Relaxed structures: WMo5Ir4Pt2

One point defect at a time was put into WMo5Ir4Pt2: Mo vacancy (site 3 of 5); Pt-on-Mo antisite (site 3 of 5). The perfect cell has 48 atoms. Its lattice was held, and the atoms relaxed.

A neutral Mo vacancy (site 3 of 5) in WMo5Ir4Pt2 (Pmm2), 48-atom cell, relaxed in r2SCAN:
{"group": "Fmm2", "cell": {"a": 8.901, "b": 10.999, "c": 29.177}, "sites": [["Ir", "8c", 0, 0.1231, 0.113], ["Ir", "8c", 0, 0.124, 0.7778], ["Ir", "8c", 0, 0.1242, 0.2778], ["Ir", "8c", 0, 0.1252, 0.6122], ["Ir", "16e", 0.248, 0.1232, 0.22], ["Ir", "16e", 0.2493, 0.1243, 0.0554], ["Mo", "4a", 0, 0, 0.0297], ["Mo", "4a", 0, 0, 0.1939], ["Mo", "4a", 0, 0, 0.3591], ["Mo", "4a", 0, 0, 0.5297], ["Mo", "4a", 0, 0, 0.8595], ["Mo", "8b", 0.25, 0.25, 0.3025], ["Mo", "8b", 0.25, 0.25, 0.4746], ["Mo", "8c", 0, 0.2485, 0.8582], ["Mo", "8c", 0, 0.2489, 0.6962], ["Mo", "8c", 0, 0.2489, 0.5311], ["Mo", "8d", 0.2497, 0, 0.4739], ["Mo", "8d", 0.2498, 0, 0.8031], ["Pt", "8c", 0, 0.125, 0.4453], ["Pt", "8c", 0, 0.1251, 0.9451], ["Pt", "16e", 0.2495, 0.1252, 0.3879], ["W", "8b", 0.25, 0.25, 0.1383], ["W", "8d", 0.245, 0, 0.6409]]}

A neutral Mo vacancy (site 3 of 5) in WMo5Ir4Pt2 (Pmm2), 48-atom cell, relaxed in PBEsol:
{"group": "Fmm2", "cell": {"a": 8.861, "b": 10.954, "c": 29.015}, "sites": [["Ir", "8c", 0, 0.1231, 0.1129], ["Ir", "8c", 0, 0.1239, 0.7779], ["Ir", "8c", 0, 0.1244, 0.278], ["Ir", "8c", 0, 0.1254, 0.6119], ["Ir", "16e", 0.2477, 0.1234, 0.2203], ["Ir", "16e", 0.2493, 0.1244, 0.0552], ["Mo", "4a", 0, 0, 0.0297], ["Mo", "4a", 0, 0, 0.194], ["Mo", "4a", 0, 0, 0.3593], ["Mo", "4a", 0, 0, 0.5297], ["Mo", "4a", 0, 0, 0.8596], ["Mo", "8b", 0.25, 0.25, 0.3027], ["Mo", "8b", 0.25, 0.25, 0.4743], ["Mo", "8c", 0, 0.2486, 0.6961], ["Mo", "8c", 0, 0.2487, 0.8585], ["Mo", "8c", 0, 0.249, 0.5309], ["Mo", "8d", 0.2497, 0, 0.8031], ["Mo", "8d", 0.2497, 0, 0.4737], ["Pt", "8c", 0, 0.125, 0.4452], ["Pt", "8c", 0, 0.125, 0.9451], ["Pt", "16e", 0.2496, 0.1252, 0.3879], ["W", "8b", 0.25, 0.25, 0.1383], ["W", "8d", 0.2445, 0, 0.641]]}

A neutral Pt-on-Mo antisite (site 3 of 5) in WMo5Ir4Pt2 (Pmm2), 48-atom cell, relaxed in r2SCAN:
{"group": "Fmm2", "cell": {"a": 8.901, "b": 10.999, "c": 29.177}, "sites": [["Ir", "8c", 0, 0.1242, 0.1124], ["Ir", "8c", 0, 0.1244, 0.6121], ["Ir", "8c", 0, 0.1247, 0.7778], ["Ir", "8c", 0, 0.1248, 0.2775], ["Ir", "16e", 0.2492, 0.1238, 0.2205], ["Ir", "16e", 0.2498, 0.1248, 0.0554], ["Mo", "4a", 0, 0, 0.0297], ["Mo", "4a", 0, 0, 0.1943], ["Mo", "4a", 0, 0, 0.3595], ["Mo", "4a", 0, 0, 0.5295], ["Mo", "4a", 0, 0, 0.8594], ["Mo", "8b", 0.25, 0.25, 0.3037], ["Mo", "8b", 0.25, 0.25, 0.4743], ["Mo", "8c", 0, 0.2472, 0.1955], ["Mo", "8c", 0, 0.2495, 0.5304], ["Mo", "8c", 0, 0.2497, 0.859], ["Mo", "8d", 0.2478, 0, 0.304], ["Mo", "8d", 0.25, 0, 0.9741], ["Pt", "4a", 0, 0, 0.6952], ["Pt", "8c", 0, 0.1249, 0.4452], ["Pt", "8c", 0, 0.125, 0.945], ["Pt", "16e", 0.25, 0.1252, 0.3882], ["W", "8b", 0.25, 0.25, 0.1381], ["W", "8d", 0.2487, 0, 0.139]]}

A neutral Pt-on-Mo antisite (site 3 of 5) in WMo5Ir4Pt2 (Pmm2), 48-atom cell, relaxed in PBEsol:
{"group": "Fmm2", "cell": {"a": 8.861, "b": 10.954, "c": 29.015}, "sites": [["Ir", "8c", 0, 0.1242, 0.1123], ["Ir", "8c", 0, 0.1246, 0.6119], ["Ir", "8c", 0, 0.1248, 0.7779], ["Ir", "8c", 0, 0.1248, 0.2777], ["Ir", "16e", 0.249, 0.1239, 0.2208], ["Ir", "16e", 0.2498, 0.1248, 0.0552], ["Mo", "4a", 0, 0, 0.0296], ["Mo", "4a", 0, 0, 0.1944], ["Mo", "4a", 0, 0, 0.3596], ["Mo", "4a", 0, 0, 0.5294], ["Mo", "4a", 0, 0, 0.8595], ["Mo", "8b", 0.25, 0.25, 0.3038], ["Mo", "8b", 0.25, 0.25, 0.474], ["Mo", "8c", 0, 0.2474, 0.1955], ["Mo", "8c", 0, 0.2496, 0.5302], ["Mo", "8c", 0, 0.2497, 0.8592], ["Mo", "8d", 0.2481, 0, 0.304], ["Mo", "8d", 0.25, 0, 0.9738], ["Pt", "4a", 0, 0, 0.6952], ["Pt", "8c", 0, 0.1248, 0.4452], ["Pt", "8c", 0, 0.1249, 0.945], ["Pt", "16e", 0.25, 0.1252, 0.8883], ["W", "8b", 0.25, 0.25, 0.1381], ["W", "8d", 0.249, 0, 0.139]]}
